CuCd2GaTeS3 (Cm)

This crystal was derived from CuCd2GaTe4 (I-42m) by replacing 75% of the Te by S in an ordered pattern.

How was it computed?
Structure relaxed by HSE06 in the program VASP. Relaxed separately: r2SCAN (VASP) and the machine-learned potential PET-OMat-S.

Computing times, on virtual CPUs of a shared Intel Xeon server
Method | k-points | One run
HSE06 (VASP) | 3×3×3 | 4.4 min on 16 CPUs
r2SCAN (VASP) | 6×6×6 | 3.5 min on 16 CPUs
HSE12s (VASP) | 3×3×3 | 3.7 min on 12 CPUs
PET-OMat-S | n/a | under 1 s on 1 CPU
One run is the wall time to compute the 8-atom cell from scratch, at fixed geometry with those k-points, plus any analysis of its bands, orbitals and charges, which differs between methods. Semilocal runs correct the energies, forces and stresses of HSE06 (VASP) for a coarse k-mesh, and a single run's time leaves them out.

Spin-orbit coupling is left out of the properties listed below, though the crystal holds Te. The formation energy's elemental references include the S8 molecule. The HSE06 k-mesh is coarse, which can put its gap about 0.05 eV off.

Where are the atoms?
Monoclinic, Cm (No. 8), with a = 8.236 Å, b = 8.123 Å, c = 7.076 Å, β = 125.0°
Cu 2a (0.986, 0, 0.019)
Ga 2a (0.521, 0, 0.008)
Cd 4b (0.493, 0.233, 0.483)
S 4b (0.115, 0.258, 0.223), 2a (0.639, 0, 0.782)
Te 2a (0.137, 0, 0.779)

What does the calculation predict?
Property | Method and value
Band gap (eV) | HSE06 gives 1.70, r2SCAN gives 0.86
Formation energy (eV/atom) | HSE06 gives −0.625, r2SCAN gives −0.629, PET-OMat-S gives −0.503
Volume per atom (Å³) | HSE06 gives 24.24, r2SCAN gives 23.96, PET-OMat-S gives 24.59
Bulk modulus (GPa) | PET-OMat-S gives 54
Harmonic-mean electron mass (m_e) | HSE06 gives 0.153, r2SCAN gives 0.123

In HSE06 the gap is direct; the valence edge is mainly Cu d and S p.

What is known of its stability?
At 0 K, PET-OMat-S finds no imaginary vibration in a supercell of 64 atoms. Its HSE06 energy of mixing from CuCd2GaTe4 and CuCd2GaS4 in the I-42m structure is +30 meV/atom.